H4MnS2Cl2 (C2/m)

This crystal was derived from H4MnO2Cl2 (C2/m) by replacing O by S.

How was it computed?
We optimised the atoms and lattice with plane-wave r2SCAN+D3(BJ) in VASP, keeping the symmetry. For comparison we relaxed it with rev-vdW-DF2 (VASP).

Computing times, on virtual CPUs of a shared Intel Xeon server
Method | k-points | One run
r2SCAN+D3(BJ) (VASP) | 5×5×7 | 3.6 min on 6 CPUs
rev-vdW-DF2 (VASP) | 5×5×7 | 3.8 min on 4 CPUs
SCAN (VASP) | 5×5×7 | 10 min on 2 CPUs
One run is the wall time to compute the 9-atom cell from scratch, at fixed geometry with those k-points, plus any analysis of its bands, orbitals and charges, which differs between methods.

The cell's proportions changed by 34% as it relaxed. A machine-learned potential finds that this structure, once disturbed, distorts and gains at least 47 meV per atom. The formation energy's elemental references include antiferromagnetic fcc Mn and the S8 molecule. The spins were started parallel, and another order may lie lower.

Where are the atoms?
data_H4MnS2Cl2
_symmetry_space_group_name_H-M 'C2/m'
_symmetry_Int_Tables_number 12
_cell_length_a 7.516
_cell_length_b 10.789
_cell_length_c 3.641
_cell_angle_alpha 90
_cell_angle_beta 92.44
_cell_angle_gamma 90
loop_
_atom_site_label
_atom_site_fract_x
_atom_site_fract_y
_atom_site_fract_z
H1 0.0969 0.3306 0.2018
S1 0 0.2489 0
Cl1 0.2263 0 0.5009
Mn1 0 0 0

What does the calculation predict?
Property | Method and value
Band gap (eV) | r2SCAN+D3(BJ) gives 2.54, rev-vdW-DF2 gives 1.30
Formation energy (eV/atom) | r2SCAN+D3(BJ) gives −0.658, rev-vdW-DF2 gives −0.462
Spin moment per atom (μB) | r2SCAN+D3(BJ) gives 0.56, rev-vdW-DF2 gives 0.56
Volume per atom (Å³) | r2SCAN+D3(BJ) gives 16.39, rev-vdW-DF2 gives 16.41
Harmonic-mean electron mass (m_e) | r2SCAN+D3(BJ) gives 1.239

In r2SCAN+D3(BJ) the valence edge is mainly Mn d and Cl p; the conduction edge is mainly Mn d.